Computed properties of Mg3O2Se (Immm)

Mg3O2Se was modelled from Mg3S2Se (Immm) by replacing S by O.

We optimised the atoms and lattice with plane-wave r2SCAN in our DFT code, keeping the symmetry. We then ran the hybrid HSE06 (VASP) and RPA@r2SCAN (VASP) on the result. For comparison we relaxed it with PBEsol (VASP).

Computing times, on virtual CPUs of a shared AMD EPYC server
Method | k-points | One run
r2SCAN (our DFT code) | 7×7×7 | 29 s on 1 CPU
PBEsol (VASP) | 7×7×7 | not given
r2SCAN+D3(BJ) (our DFT code) | 7×7×7 | 20 s on 1 CPU
HLE17 (VASP) | 7×7×7 | not given
HSE06 (VASP) | 4×4×4 | not given
RPA@r2SCAN (VASP) | n/a | not given
One run is the wall time to compute the 6-atom cell from scratch, at fixed geometry with those k-points, plus any analysis of its bands, orbitals and charges, which differs between methods. The RPA's time for a cell covers about twenty starts of its program, on the primitive cell and several k-meshes, which count as one run.

A machine-learned potential finds that this structure, once disturbed, distorts and gains at least 260 meV per atom. The RPA's numerical error is about 5 meV per atom in a crystal with a clear gap and 15 in one without, or at times three times that, so it doesn't resolve smaller differences.

The crystal is orthorhombic (Immm). Its primitive cell in extended XYZ format, in Å:
6
Lattice="-3.2282 0 0 0 4.952 0 1.6141 -2.476 -4.9414" pbc="T T T"
Mg 0 0 0
Mg -1.614 2.476 -2.009
Mg 0 0 -2.932
O 0 2.476 -3.273
O -1.614 0 -1.669
Se 0 2.476 0

Mg has 4 O at 2.05 to 2.50 and 2 Se at 2.48 to 2.58 Å.

Property | Method and value
Band gap (eV) | r2SCAN gives 1.61, HSE06 gives 1.97, PBEsol gives 0.78
Formation energy (eV/atom) | r2SCAN gives −2.104, PBEsol gives −1.972, RPA@r2SCAN gives −2.194
Volume per atom (Å³) | r2SCAN gives 13.17, PBEsol gives 13.13
Harmonic-mean electron mass (m_e) | r2SCAN gives 0.265, PBEsol gives 0.220
Long-wavelength refractive index | r2SCAN gives 2.03
Highest TO phonon at Γ (cm⁻¹) | r2SCAN gives 438, PBEsol gives 428

In r2SCAN the gap is indirect; the valence edge is mainly Se p. The cohesive energies that follow leave out zero-point motion and spin-orbit coupling. Auxiliary-field quantum Monte Carlo (AFQMC, in our DFT code with VASP) gives a cohesive energy of 4.31 ± 0.05 eV/atom at the r2SCAN geometry, while PBEsol gives 4.42, r2SCAN gives 4.33, Hartree-Fock gives 2.77 and the RPA on Hartree-Fock's orbitals gives 4.02.

At 0 K, r2SCAN finds it unstable, with imaginary vibration at the zone centre (down to 203i cm⁻¹).